Relaxed structures from a DFT study of interstitial N in MgF2 (P42/mnm)

They can include metastable forms and reference structures, such as a clean host or a free molecule. Learned potentials proposed many of the starting structures, and made any amorphous part.

A periodic cell (F52Mg26N, charge +1, net moment 2 μB), relaxed in HSE06:
79
Lattice="9.2388 0 -3.0447 0 4.6194 -9.1341 4.6194 9.2388 0" pbc="T T T"
Mg 9.204 4.641 -12.159
F 10.161 8.386 -10.663
F 8.318 5.519 -10.628
Mg 6.943 6.924 -10.643
F 8.292 10.157 -10.612
Mg 11.562 11.532 -10.641
F 10.12 12.998 -10.635
F 3.206 7.818 -9.169
Mg 9.251 4.614 -9.126
F 5.978 5.978 -9.128
F 10.648 6.021 -9.138
F 1.284 6.167 -9.144
F 7.822 7.837 -9.129
Mg 4.631 9.229 -9.111
Mg 9.236 9.243 -9.125
F 6 10.649 -9.106
F 10.612 10.697 -9.104
F 12.432 12.466 -9.117
F 7.957 12.329 -9.04
Mg 4.834 4.397 -8.911
F 0.926 3.733 -7.623
F 3.731 5.463 -7.628
F 8.287 5.548 -7.646
Mg 2.308 6.931 -7.601
Mg 6.907 6.947 -7.603
Mg 11.553 6.942 -7.61
F 5.517 8.329 -7.606
F 10.167 8.344 -7.636
F 3.696 10.131 -7.599
F 8.305 10.125 -7.6
F 12.973 10.124 -7.591
Mg 6.912 11.528 -7.566
Mg 11.614 11.495 -7.561
F 5.625 3.658 -7.399
F 3.217 3.216 -6.054
F 7.875 3.215 -6.057
Mg 9.152 4.722 -6.115
F 5.988 6.05 -6.074
F 10.636 6.025 -6.112
F 3.241 7.819 -6.095
F 7.828 7.85 -6.087
Mg 4.625 9.228 -6.076
Mg 9.234 9.246 -6.136
F 6.01 10.642 -6.053
F 10.665 10.612 -6.058
Mg 4.601 4.635 -6.002
F 10.204 8.265 -4.711
Mg 6.941 2.331 -4.557
F 10.016 3.92 -4.551
F 8.257 5.6 -4.554
Mg 11.584 6.887 -4.586
Mg 6.899 6.976 -4.554
F 12.951 10.152 -4.562
Mg 2.31 2.316 -4.547
F 0.876 3.716 -4.541
F 5.515 3.705 -4.504
F 3.714 5.55 -4.528
F 5.556 8.377 -4.531
F 8.373 10.126 -4.538
Mg 9.445 9.081 -3.214
F 6.084 1.338 -3.056
F 1.412 1.455 -2.962
F 7.825 3.238 -3.021
F 3.128 3.33 -3.027
Mg 4.628 4.649 -3.015
Mg 9.149 4.712 -3.002
F 6.015 6.062 -3.008
F 10.589 6.093 -3.03
F 3.267 7.81 -3.037
F 7.889 7.876 -3.005
F 12.422 7.854 -3.038
Mg 4.627 9.237 -3.011
F 3.9 1.289 -1.874
Mg 2.066 2.634 -1.519
F 5.512 3.682 -1.513
F 3.706 5.502 -1.479
Mg 6.921 6.918 -1.477
F 5.55 8.345 -1.469
N 3.115 0.473 -1.182

A periodic cell (F52Mg26N, net moment 1 μB), relaxed in HSE06:
79
Lattice="9.2388 0 -3.0447 0 4.6194 -9.1341 4.6194 9.2388 0" pbc="T T T"
Mg 9.189 4.638 -12.155
Mg 6.909 6.889 -10.653
F 8.299 5.503 -10.6
F 10.137 8.377 -10.628
F 8.303 10.169 -10.626
Mg 11.549 11.535 -10.639
F 10.143 12.941 -10.638
Mg 9.235 4.617 -9.118
F 6.014 5.974 -9.091
F 10.63 6.023 -9.108
F 7.809 7.834 -9.129
F 3.143 7.891 -9.119
Mg 4.607 9.222 -9.117
Mg 9.211 9.239 -9.118
F 5.989 10.632 -9.108
F 10.614 10.654 -9.113
F 7.865 12.354 -9.054
F 12.444 12.449 -9.116
Mg 4.663 4.494 -9.009
F 1.211 6.137 -9.03
F 0.895 3.708 -7.606
F 8.317 5.551 -7.609
Mg 2.293 6.935 -7.589
Mg 6.908 6.927 -7.598
Mg 11.547 6.934 -7.602
F 5.503 8.314 -7.598
F 10.142 8.331 -7.612
F 8.302 10.127 -7.589
F 12.937 10.124 -7.605
F 3.707 10.152 -7.591
Mg 6.895 11.525 -7.573
Mg 11.564 11.521 -7.594
F 5.548 3.669 -7.507
F 3.698 5.508 -7.535
F 3.207 3.208 -6.058
F 7.833 3.243 -6.093
Mg 9.2 4.673 -6.097
F 6.019 6.012 -6.056
F 10.646 6.009 -6.093
F 3.213 7.841 -6.075
F 7.817 7.851 -6.081
Mg 4.612 9.232 -6.075
Mg 9.232 9.244 -6.104
F 6.011 10.628 -6.053
F 10.659 10.621 -6.076
Mg 4.612 4.613 -6.028
F 10.156 8.254 -4.654
F 8.397 0.945 -4.605
Mg 6.977 2.327 -4.58
F 0.874 3.712 -4.56
Mg 11.566 6.895 -4.571
F 5.53 8.334 -4.553
Mg 2.311 2.32 -4.538
F 5.502 3.67 -4.507
F 10.024 3.795 -4.546
F 3.723 5.547 -4.537
F 8.3 5.578 -4.549
Mg 6.919 6.955 -4.542
F 8.368 10.142 -4.549
F 6.285 1.225 -3.154
F 1.349 1.436 -3.068
Mg 9.4 9.14 -3.137
F 7.813 3.247 -3.016
F 3.069 3.347 -3.02
Mg 4.601 4.624 -3.011
Mg 9.184 4.666 -3.002
F 6.012 6.045 -3.017
F 10.617 6.043 -3.033
F 3.238 7.824 -3.032
F 12.429 7.843 -3.043
F 7.862 7.878 -3.011
Mg 4.63 9.226 -3.038
F 4.344 1.489 -1.987
Mg 2.071 2.423 -1.493
F 5.539 3.715 -1.51
F 3.719 5.534 -1.489
Mg 6.918 6.944 -1.481
F 5.541 8.353 -1.479
N 3.359 0.872 -1.139

A periodic cell (F52Mg26N, charge -1), relaxed in HSE06:
79
Lattice="9.2388 0 -3.0447 0 4.6194 -9.1341 4.6194 9.2388 0" pbc="T T T"
Mg 6.884 6.926 -10.655
F 8.261 10.098 -10.713
F 10.114 12.998 -10.654
F 8.194 5.477 -10.612
F 10.131 8.397 -10.632
Mg 11.502 11.59 -10.643
Mg 9.204 4.636 -9.148
Mg 4.459 4.68 -9.128
F 2.293 4.787 -9.129
N 1.342 6.026 -9.142
F 10.618 6.023 -9.095
F 5.958 6.053 -9.12
F 7.805 7.843 -9.136
F 3.25 7.95 -9.138
Mg 4.615 9.289 -9.127
Mg 9.178 9.28 -9.139
F 6.004 10.662 -9.135
F 10.601 10.655 -9.129
F 8.097 12.125 -9.132
F 12.4 12.476 -9.103
F 5.499 3.764 -7.604
F 8.297 5.552 -7.613
Mg 6.883 6.94 -7.609
Mg 2.29 6.971 -7.621
Mg 11.52 6.955 -7.628
F 5.522 8.376 -7.591
F 10.11 8.351 -7.621
F 8.257 10.095 -7.572
F 3.694 10.205 -7.602
F 12.914 10.185 -7.608
Mg 6.914 11.568 -7.619
Mg 11.494 11.583 -7.614
F 3.836 5.701 -7.49
F 5.384 12.822 -7.547
F 7.806 3.248 -6.09
F 3.193 3.267 -6.107
Mg 4.628 4.656 -6.069
Mg 9.208 4.652 -6.101
F 10.609 6.047 -6.098
F 7.826 7.842 -6.079
F 3.174 7.908 -6.072
Mg 9.214 9.245 -6.093
Mg 4.588 9.281 -6.083
F 6.02 10.645 -6.075
F 10.578 10.68 -6.109
F 6.051 6.027 -6.05
Mg 2.292 2.341 -4.575
Mg 6.915 2.321 -4.582
F 0.873 3.73 -4.569
F 5.513 3.724 -4.558
F 10.135 3.775 -4.601
F 3.709 5.568 -4.554
F 8.318 5.557 -4.56
Mg 11.528 6.947 -4.578
Mg 6.922 6.963 -4.55
F 5.499 8.342 -4.577
F 10.118 8.339 -4.579
F 12.822 10.097 -4.632
F 8.323 10.178 -4.583
F 1.389 1.41 -3.099
F 6.023 1.422 -3.083
F 7.844 3.197 -3.057
F 3.182 3.287 -3.076
Mg 9.233 4.612 -3.054
F 6.026 6.023 -3.06
F 3.163 7.86 -3.076
Mg 9.247 9.274 -3.06
Mg 4.607 4.649 -3.04
F 10.606 6.047 -3.044
F 7.814 7.89 -3.025
F 12.385 7.851 -3.049
Mg 13.792 9.236 -3.049
Mg 4.597 9.258 -3.045
F 3.835 1.076 -1.635
F 5.391 8.202 -1.596
Mg 2.297 2.347 -1.525
F 5.529 3.751 -1.531
F 3.704 5.574 -1.532
Mg 6.919 6.945 -1.513

A periodic cell (F52Mg26N, charge -2, net moment 1 μB), relaxed in HSE06:
79
Lattice="9.2388 0 -3.0447 0 4.6194 -9.1341 4.6194 9.2388 0" pbc="T T T"
F 8.076 9.937 -10.913
Mg 6.902 6.961 -10.654
F 10.149 13.031 -10.659
F 8.151 5.482 -10.599
F 10.119 8.501 -10.573
Mg 11.539 11.609 -10.639
F 8.592 11.486 -9.263
Mg 9.087 9.507 -9.164
Mg 0.038 4.623 -9.135
Mg 4.447 4.614 -9.119
Mg 9.181 4.685 -9.147
F 5.94 6.079 -9.112
F 10.591 6.062 -9.076
N 1.233 6.161 -9.138
F 7.788 7.898 -9.125
F 3.27 7.985 -9.139
Mg 4.638 9.313 -9.137
F 10.818 10.567 -9.117
F 6.033 10.684 -9.134
F 12.382 12.527 -9.071
F 7.199 13.154 -9.043
Mg 6.943 11.667 -7.671
F 5.472 3.756 -7.593
F 8.271 5.58 -7.609
Mg 2.224 7 -7.648
Mg 6.879 6.982 -7.612
Mg 11.486 7.022 -7.644
F 5.525 8.404 -7.584
F 10.081 8.418 -7.628
F 3.738 10.243 -7.628
F 12.946 10.207 -7.582
Mg 11.509 11.585 -7.605
F 3.761 5.672 -7.534
F 5.317 12.825 -7.491
F 8.135 10.054 -7.431
F 3.196 3.291 -6.1
F 7.803 3.258 -6.089
Mg 4.594 4.699 -6.077
Mg 9.196 4.691 -6.114
F 6.012 6.058 -6.064
F 10.578 6.116 -6.104
F 3.192 7.913 -6.089
F 12.393 7.878 -6.136
Mg 9.199 9.235 -6.072
Mg 4.588 9.318 -6.085
F 5.991 10.703 -6.069
F 10.552 10.699 -6.111
F 7.836 7.806 -6.041
F 10.182 3.854 -4.668
F 12.775 10.071 -4.651
Mg 6.898 2.31 -4.585
Mg 2.28 2.361 -4.579
F 0.875 3.776 -4.566
F 5.508 3.758 -4.575
F 8.292 5.539 -4.574
F 3.666 5.584 -4.557
Mg 11.532 6.975 -4.572
F 5.513 8.37 -4.586
F 10.126 8.373 -4.554
F 8.307 10.181 -4.56
Mg 6.905 6.95 -4.526
F 1.381 1.432 -3.111
F 5.961 1.472 -3.066
F 7.853 3.139 -3.105
F 3.204 3.269 -3.069
Mg 9.258 4.542 -3.08
F 5.961 6.08 -3.068
F 12.414 7.865 -3.054
Mg 4.598 4.674 -3.045
F 10.592 6.07 -3.036
F 7.84 7.885 -3.019
Mg 4.605 9.271 -3.034
Mg 9.233 9.298 -3.036
F 3.748 0.999 -1.573
F 5.392 8.209 -1.627
Mg 2.26 2.338 -1.489
F 5.525 3.769 -1.542
F 3.691 5.59 -1.536
Mg 7.004 7.004 -1.445

A periodic cell (F52Mg26N, charge -3), relaxed in HSE06:
79
Lattice="9.2388 0 -3.0447 0 4.6194 -9.1341 4.6194 9.2388 0" pbc="T T T"
F 8.332 9.97 -10.812
Mg 6.923 6.893 -10.663
Mg 11.576 11.605 -10.661
F 10.209 12.99 -10.73
F 8.342 5.522 -10.632
F 10.267 8.388 -10.424
F 8.307 11.979 -9.355
F 6.027 5.982 -9.153
F 6.046 10.698 -9.159
Mg 9.182 4.602 -9.11
Mg 0.267 4.666 -9.116
Mg 4.294 4.738 -9.129
F 10.637 5.956 -9.059
F 3.205 7.834 -9.126
F 7.804 7.838 -9.12
Mg 4.617 9.258 -9.115
Mg 9.173 9.347 -9.132
F 10.671 10.654 -9.129
F 7.705 3.294 -9.044
N 2.262 4.913 -8.861
Mg 6.967 12.238 -7.917
Mg 2.282 6.638 -7.698
F 5.433 3.707 -7.576
F 8.331 5.559 -7.601
Mg 6.858 6.895 -7.611
Mg 11.539 6.977 -7.65
F 5.54 8.348 -7.607
F 10.106 8.353 -7.607
F 3.719 10.176 -7.604
F 8.315 10.176 -7.569
F 12.935 10.17 -7.584
Mg 11.476 11.57 -7.602
F 5.149 12.624 -7.415
F 4.148 5.927 -7.338
F 7.829 3.239 -6.09
F 3.161 3.336 -6.107
Mg 9.265 4.654 -6.098
F 10.642 6.076 -6.136
F 7.828 7.823 -6.09
Mg 4.62 9.252 -6.084
Mg 9.187 9.258 -6.123
F 10.65 10.624 -6.081
Mg 4.665 4.653 -6.039
F 6.22 5.897 -5.999
F 3.212 7.899 -6.022
F 6.019 10.552 -5.928
F 10.336 3.828 -4.772
Mg 2.305 2.306 -4.567
Mg 6.988 2.281 -4.581
F 5.516 3.646 -4.578
F 0.86 3.689 -4.561
Mg 11.568 6.916 -4.571
F 5.525 8.239 -4.582
F 10.134 8.293 -4.622
F 12.993 10.106 -4.617
F 8.376 10.155 -4.582
F 8.437 5.506 -4.532
F 3.756 5.573 -4.522
Mg 7.013 6.88 -4.54
F 6.133 1.34 -3.115
F 9.928 2.265 -3.094
F 3.244 3.226 -3.147
F 7.698 3.279 -3.067
F 6.076 5.923 -3.088
F 3.161 7.865 -3.074
F 7.87 7.852 -3.067
F 12.46 7.873 -3.097
Mg 4.625 9.185 -3.077
Mg 9.322 9.227 -3.091
F 1.437 1.313 -3.011
Mg 9.45 4.303 -3.039
Mg 4.618 4.562 -3.035
F 10.705 5.969 -3.038
F 3.967 1.108 -1.743
F 5.428 8.097 -1.709
Mg 6.991 6.859 -1.569
F 5.522 3.693 -1.492
F 3.741 5.536 -1.538
Mg 2.241 1.924 -1.27

A periodic cell (F52Mg26N, charge -3), relaxed in HSE06:
79
Lattice="9.2388 0 -3.0447 0 4.6194 -9.1341 4.6194 9.2388 0" pbc="T T T"
F 10.275 12.769 -10.756
Mg 6.999 6.901 -10.676
F 8.359 10.14 -10.655
F 8.333 5.435 -10.645
F 10.066 8.252 -10.628
Mg 11.656 11.443 -10.619
F 1.271 5.911 -9.153
Mg 9.265 9.198 -9.151
Mg 9.274 4.579 -9.131
Mg 4.294 5.516 -9.105
F 6.189 5.94 -9.134
F 10.59 6.026 -9.096
N 3.569 7.375 -9.096
F 7.914 7.769 -9.108
Mg 4.551 9.035 -9.108
F 6.029 10.562 -9.118
F 10.696 10.556 -9.105
F 12.524 12.398 -9.101
F 7.785 12.458 -9.113
Mg 4.589 13.766 -9.135
Mg 2.335 6.966 -7.651
F 8.346 5.441 -7.599
Mg 6.984 6.881 -7.589
F 10.189 8.297 -7.611
F 8.352 10.08 -7.626
F 12.96 10.065 -7.601
Mg 6.957 11.506 -7.616
Mg 11.549 11.531 -7.623
F 5.522 12.87 -7.578
F 5.64 3.723 -7.533
F 5.791 8.389 -7.494
F 3.93 10.18 -7.484
F 3.5 5.274 -7.34
F 7.955 3.023 -6.128
Mg 4.674 4.492 -6.065
Mg 9.24 4.509 -6.109
F 10.633 5.934 -6.136
F 5.973 6.038 -6.105
F 7.979 7.71 -6.05
Mg 4.692 9.144 -6.067
Mg 9.301 9.219 -6.107
F 10.606 10.693 -6.125
F 3.304 3.04 -6.033
F 3.243 7.804 -6.002
F 6.079 10.589 -6.034
F 7.998 5.116 -4.723
F 10.483 8.59 -4.715
Mg 6.975 2.248 -4.554
F 0.967 3.655 -4.59
F 10.178 3.728 -4.604
F 3.738 5.429 -4.552
Mg 2.351 6.856 -4.554
F 5.574 8.257 -4.559
F 8.353 9.989 -4.572
F 12.924 10.046 -4.588
Mg 2.361 2.187 -4.523
F 5.584 3.647 -4.533
Mg 7.019 6.816 -4.54
Mg 11.422 6.786 -4.478
F 9.49 6.67 -3.846
F 7.96 3.126 -3.056
F 3.258 3.168 -3.111
Mg 9.332 4.741 -3.101
Mg 9.335 8.928 -3.091
F 1.37 1.376 -3.022
F 6.058 1.364 -3.022
Mg 4.657 4.557 -3.003
F 6.031 5.974 -3.044
F 3.265 7.715 -3.049
F 12.479 7.739 -3.048
F 7.621 7.882 -3.009
Mg 4.636 9.15 -3.04
F 11.164 5.523 -2.814
F 3.686 0.709 -1.788
F 5.756 3.769 -1.596
F 3.753 5.505 -1.571
Mg 2.396 2.329 -1.455
Mg 6.921 6.902 -1.472
F 5.47 8.235 -1.502

A periodic cell (F52Mg26N, charge +3), relaxed in DD-RSH-CAM:
79
Lattice="9.2388 0 -3.0447 0 4.6194 -9.1341 4.6194 9.2388 0" pbc="T T T"
Mg 6.909 7.114 -10.681
F 10.038 8.568 -10.688
Mg 11.539 11.39 -10.743
F 10.368 13.012 -10.666
F 8.223 10.249 -10.634
F 8.129 5.356 -10.469
F 3.545 5.26 -10.14
F 10.642 6.076 -9.225
N 3.005 4.629 -9.114
Mg 6.614 4.561 -9.139
Mg 9.447 4.583 -9.126
F 1.175 6.224 -9.078
F 5.988 6.277 -9.147
F 3.135 7.821 -9.139
F 7.858 7.907 -9.15
Mg 4.585 9.252 -9.144
Mg 9.19 9.338 -9.117
F 6.048 10.748 -9.118
F 10.616 10.706 -9.128
F 12.482 12.386 -9.133
F 8.241 12.708 -9.114
F 3.55 5.261 -8.087
F 8.113 5.387 -7.814
F 10.156 8.386 -7.663
F 0.963 3.71 -7.629
F 5.759 3.776 -7.599
Mg 6.918 7.113 -7.616
Mg 2.065 7.217 -7.618
F 5.546 8.462 -7.615
F 3.69 10.089 -7.608
F 12.923 10.053 -7.584
F 8.291 10.181 -7.594
Mg 11.572 11.387 -7.531
Mg 6.785 11.371 -7.442
F 10.567 6.038 -6.19
F 5.946 6.069 -6.195
F 3.209 7.79 -6.169
F 3.23 3.184 -6.133
F 7.839 3.157 -6.075
Mg 9.13 4.659 -6.131
F 7.837 7.855 -6.109
Mg 4.585 9.197 -6.056
Mg 9.252 9.231 -6.105
Mg 4.784 4.47 -6.006
F 10.604 10.645 -6.046
F 5.956 10.63 -5.938
F 3.69 5.432 -4.658
F 10.199 8.302 -4.654
F 10.008 3.895 -4.571
F 8.207 5.581 -4.64
Mg 2.326 6.928 -4.596
Mg 11.537 6.885 -4.64
Mg 6.874 6.976 -4.627
F 5.52 8.344 -4.555
Mg 2.342 2.26 -4.477
Mg 6.935 2.265 -4.53
F 5.533 3.643 -4.487
F 0.929 3.73 -4.53
F 8.364 10.087 -4.501
F 12.908 10.081 -4.539
F 5.922 6.018 -3.178
Mg 4.537 4.604 -3.062
Mg 9.079 4.774 -3.08
F 10.546 6.084 -3.107
F 12.472 7.746 -3.06
F 3.253 7.761 -3.076
Mg 9.401 9.079 -3.137
F 5.995 1.401 -2.958
F 7.83 3.236 -3.048
F 7.838 7.835 -2.985
Mg 4.61 9.207 -3.019
Mg 13.773 9.2 -3.032
F 1.392 1.41 -2.935
F 3.189 3.157 -2.942
Mg 6.721 6.804 -1.68
Mg 2.025 2.545 -1.496
F 5.528 3.84 -1.527
F 3.668 5.496 -1.527
F 5.555 8.339 -1.484

A periodic cell (F52Mg26N, charge +2, net moment 1 μB), relaxed in DD-RSH-CAM:
79
Lattice="9.2388 0 -3.0447 0 4.6194 -9.1341 4.6194 9.2388 0" pbc="T T T"
Mg 11.568 11.378 -10.751
Mg 6.933 7.105 -10.69
F 10.106 8.417 -10.703
F 10.378 12.985 -10.726
F 8.276 10.21 -10.645
F 8.109 5.371 -10.495
N 3.913 4.668 -9.408
F 7.842 12.8 -9.293
F 6.004 6.306 -9.171
F 3.176 7.794 -9.161
Mg 4.59 9.229 -9.152
F 10.637 10.678 -9.153
Mg 6.514 4.551 -9.123
Mg 9.41 4.604 -9.125
F 1.304 6.046 -9.109
F 10.486 6.153 -9.096
F 7.86 7.906 -9.144
Mg 9.246 9.275 -9.143
F 6.067 10.745 -9.123
F 12.438 12.41 -9.145
F 8.065 5.376 -7.808
F 0.919 3.711 -7.621
F 5.705 3.731 -7.613
Mg 2.254 6.986 -7.565
Mg 11.524 6.953 -7.616
Mg 6.907 7.105 -7.603
F 5.534 8.448 -7.609
F 10.131 8.407 -7.615
F 3.726 10.105 -7.62
F 12.934 10.099 -7.573
F 8.302 10.204 -7.63
Mg 11.538 11.392 -7.527
Mg 6.796 11.421 -7.444
F 3.472 5.578 -7.286
F 6 6.087 -6.159
F 3.178 3.132 -6.062
F 7.824 3.163 -6.085
Mg 4.573 4.646 -6.102
Mg 9.128 4.642 -6.114
F 10.538 6.04 -6.148
F 3.145 7.903 -6.061
F 7.842 7.86 -6.104
Mg 9.221 9.253 -6.11
Mg 4.579 9.198 -6.045
F 5.947 10.621 -5.959
F 10.596 10.633 -6.038
F 10.19 8.3 -4.657
Mg 6.884 2.32 -4.555
F 5.474 3.708 -4.584
F 10.021 3.826 -4.574
F 8.241 5.552 -4.609
Mg 11.539 6.877 -4.636
Mg 6.882 6.95 -4.62
Mg 2.315 2.271 -4.481
F 0.887 3.728 -4.529
F 3.626 5.486 -4.543
F 5.521 8.345 -4.538
F 8.34 10.083 -4.508
F 12.897 10.112 -4.527
F 5.942 6.008 -3.157
Mg 9.384 9.1 -3.167
F 7.822 3.235 -3.067
Mg 4.541 4.597 -3.082
Mg 9.146 4.703 -3.06
F 10.582 6.042 -3.103
F 12.473 7.748 -3.072
F 3.218 7.797 -3.051
F 1.375 1.408 -2.951
F 5.97 1.427 -2.984
F 7.862 7.791 -3.026
Mg 4.591 9.219 -3.015
Mg 13.789 9.197 -3.046
F 3.19 3.137 -2.94
Mg 6.762 6.809 -1.674
Mg 2.063 2.482 -1.468
F 5.543 3.833 -1.546
F 3.68 5.492 -1.527
F 5.528 8.32 -1.512
F 3.476 0.575 -1.406

A periodic cell (F52Mg26N, charge +1, net moment 2 μB), relaxed in DD-RSH-CAM:
79
Lattice="9.2388 0 -3.0447 0 4.6194 -9.1341 4.6194 9.2388 0" pbc="T T T"
Mg 9.205 4.64 -12.156
F 10.141 8.393 -10.662
F 8.324 5.517 -10.632
Mg 6.945 6.922 -10.642
F 8.302 10.161 -10.614
Mg 11.569 11.528 -10.64
F 10.101 13.01 -10.635
F 3.186 7.823 -9.175
Mg 9.245 4.62 -9.127
F 5.987 5.97 -9.126
F 10.655 6.026 -9.14
F 1.3 6.171 -9.144
F 7.805 7.833 -9.127
Mg 4.632 9.233 -9.113
Mg 9.232 9.242 -9.124
F 6.011 10.65 -9.104
F 10.626 10.694 -9.108
F 12.424 12.463 -9.117
F 7.947 12.328 -9.03
Mg 4.837 4.388 -8.898
F 0.916 3.735 -7.619
F 3.749 5.456 -7.622
F 8.296 5.549 -7.639
Mg 2.298 6.94 -7.6
Mg 6.905 6.946 -7.601
F 5.506 8.329 -7.606
F 10.156 8.342 -7.637
F 3.712 10.13 -7.598
F 8.319 10.118 -7.596
F 12.982 10.126 -7.591
Mg 6.919 11.527 -7.565
Mg 11.615 11.494 -7.559
F 5.619 3.649 -7.399
F 7.863 3.213 -6.056
Mg 9.149 4.724 -6.114
F 10.641 6.029 -6.11
F 5.998 6.052 -6.07
F 3.231 7.82 -6.096
F 7.819 7.847 -6.089
Mg 4.627 9.228 -6.072
Mg 9.241 9.239 -6.137
F 10.679 10.612 -6.058
F 3.209 3.211 -6.047
Mg 4.608 4.63 -6.002
F 6.023 10.645 -6.05
F 10.207 8.265 -4.71
Mg 6.941 2.328 -4.556
F 9.996 3.925 -4.551
F 8.261 5.604 -4.553
Mg 2.314 6.938 -4.566
Mg 11.586 6.885 -4.589
Mg 6.901 6.976 -4.553
F 12.962 10.146 -4.559
Mg 2.305 2.325 -4.545
F 0.866 3.729 -4.544
F 5.508 3.71 -4.501
F 3.725 5.543 -4.53
F 5.547 8.375 -4.527
F 8.386 10.116 -4.545
Mg 9.455 9.08 -3.228
F 6.083 1.344 -3.057
F 1.417 1.468 -2.958
F 7.811 3.236 -3.021
F 3.121 3.324 -3.017
Mg 4.63 4.651 -3.013
Mg 9.143 4.715 -3.003
F 6.027 6.068 -3.003
F 10.605 6.09 -3.027
F 3.256 7.807 -3.039
F 12.418 7.847 -3.038
F 7.89 7.874 -3.009
Mg 4.62 9.236 -3.011
F 3.879 1.266 -1.911
Mg 2.046 2.654 -1.519
F 5.503 3.682 -1.511
F 3.716 5.503 -1.483
Mg 6.925 6.918 -1.473
F 5.546 8.353 -1.472
N 3.141 0.475 -1.201

A periodic cell (F52Mg26N, net moment 1 μB), relaxed in DD-RSH-CAM:
79
Lattice="9.2388 0 -3.0447 0 4.6194 -9.1341 4.6194 9.2388 0" pbc="T T T"
Mg 9.197 4.637 -12.151
Mg 6.92 6.893 -10.654
F 8.303 5.496 -10.603
F 10.118 8.385 -10.625
F 8.308 10.167 -10.627
Mg 11.549 11.538 -10.637
F 10.136 12.949 -10.643
Mg 9.231 4.618 -9.117
F 6.016 5.986 -9.098
F 10.63 6.032 -9.106
F 7.799 7.83 -9.127
F 3.121 7.911 -9.099
Mg 4.603 9.228 -9.114
Mg 9.21 9.241 -9.119
F 5.996 10.635 -9.109
F 10.622 10.66 -9.115
F 12.434 12.447 -9.114
Mg 4.651 4.497 -9.001
F 1.214 6.14 -9.02
F 7.851 12.352 -9.048
F 0.887 3.713 -7.598
F 8.315 5.542 -7.608
Mg 2.284 6.94 -7.582
Mg 6.902 6.926 -7.599
Mg 11.547 6.931 -7.602
F 5.495 8.325 -7.597
F 10.136 8.334 -7.616
F 8.311 10.121 -7.593
F 12.947 10.125 -7.603
F 3.714 10.152 -7.587
Mg 6.896 11.524 -7.57
Mg 11.563 11.522 -7.595
F 5.54 3.677 -7.513
F 3.702 5.5 -7.514
F 7.833 3.233 -6.092
Mg 9.197 4.674 -6.1
F 6.019 6.025 -6.056
F 10.649 6.017 -6.091
F 3.205 7.837 -6.07
F 7.815 7.839 -6.087
Mg 4.61 9.234 -6.073
Mg 9.234 9.239 -6.116
F 6.017 10.633 -6.052
F 10.668 10.628 -6.082
F 3.201 3.197 -6.049
Mg 4.609 4.614 -6.025
F 10.177 8.262 -4.669
Mg 6.981 2.327 -4.584
F 0.871 3.726 -4.558
F 8.304 5.571 -4.552
Mg 11.576 6.891 -4.575
F 8.382 10.118 -4.568
F 13.011 10.164 -4.596
Mg 2.307 2.316 -4.532
F 5.507 3.69 -4.513
F 10.02 3.805 -4.548
F 3.723 5.532 -4.53
Mg 6.92 6.954 -4.545
F 5.528 8.343 -4.55
F 6.268 1.264 -3.157
Mg 9.421 9.121 -3.167
F 1.351 1.447 -3.056
F 7.813 3.246 -3.02
F 3.088 3.313 -3.014
Mg 4.605 4.62 -3.012
Mg 9.182 4.672 -3.003
F 10.628 6.049 -3.035
F 6.024 6.052 -3.013
F 3.236 7.815 -3.037
F 12.427 7.836 -3.043
F 7.866 7.866 -3.02
Mg 4.628 9.231 -3.034
F 4.328 1.396 -2.029
Mg 2.065 2.435 -1.476
F 5.513 3.698 -1.509
F 3.723 5.522 -1.496
Mg 6.921 6.948 -1.482
F 5.536 8.355 -1.482
N 3.392 0.932 -1.113

A periodic cell (F52Mg26N, charge -1), relaxed in DD-RSH-CAM:
79
Lattice="9.2388 0 -3.0447 0 4.6194 -9.1341 4.6194 9.2388 0" pbc="T T T"
Mg 6.887 6.921 -10.654
F 8.277 10.099 -10.707
F 10.101 12.995 -10.66
F 8.205 5.477 -10.607
F 10.126 8.408 -10.633
Mg 11.501 11.591 -10.646
Mg 9.206 4.639 -9.147
Mg 4.436 4.676 -9.13
F 2.316 4.829 -9.131
N 1.364 6.028 -9.136
F 10.623 6.04 -9.08
F 5.962 6.06 -9.121
F 7.792 7.843 -9.134
F 3.262 7.948 -9.137
Mg 4.611 9.286 -9.129
Mg 9.185 9.275 -9.139
F 5.996 10.669 -9.136
F 10.603 10.667 -9.13
F 8.041 12.13 -9.135
F 12.394 12.469 -9.108
F 5.48 3.757 -7.604
F 8.299 5.541 -7.609
Mg 6.882 6.939 -7.612
Mg 2.294 6.973 -7.613
Mg 11.521 6.954 -7.617
F 5.512 8.38 -7.592
F 10.107 8.358 -7.615
F 8.276 10.096 -7.577
F 3.699 10.195 -7.599
F 12.922 10.175 -7.61
Mg 6.911 11.559 -7.616
Mg 11.494 11.585 -7.616
F 3.829 5.678 -7.479
F 5.403 12.849 -7.544
F 3.191 3.248 -6.104
F 7.795 3.242 -6.092
Mg 9.208 4.65 -6.099
Mg 4.627 4.654 -6.071
F 6.046 6.041 -6.055
F 10.614 6.053 -6.091
F 7.814 7.84 -6.08
F 3.175 7.893 -6.065
Mg 9.212 9.245 -6.095
Mg 4.587 9.277 -6.081
F 6.019 10.651 -6.076
F 10.595 10.677 -6.109
Mg 2.287 2.339 -4.578
Mg 6.919 2.315 -4.581
F 0.865 3.738 -4.568
F 5.509 3.729 -4.562
F 10.125 3.787 -4.6
F 8.318 5.55 -4.563
F 3.713 5.555 -4.553
Mg 11.53 6.948 -4.575
Mg 6.917 6.958 -4.555
F 10.116 8.35 -4.579
F 5.494 8.351 -4.574
F 12.837 10.099 -4.633
F 8.328 10.169 -4.587
F 1.394 1.422 -3.106
F 6.027 1.426 -3.082
F 7.827 3.202 -3.057
F 3.181 3.271 -3.078
Mg 9.23 4.615 -3.053
F 6.025 6.027 -3.064
F 3.162 7.85 -3.069
Mg 9.245 9.274 -3.062
Mg 4.605 4.644 -3.044
F 10.615 6.051 -3.046
F 12.393 7.845 -3.048
F 7.814 7.869 -3.035
Mg 13.81 9.24 -3.048
Mg 4.598 9.261 -3.042
F 3.829 1.056 -1.649
F 5.411 8.229 -1.597
Mg 2.298 2.349 -1.525
F 5.519 3.752 -1.534
F 3.711 5.567 -1.536
Mg 6.917 6.935 -1.521
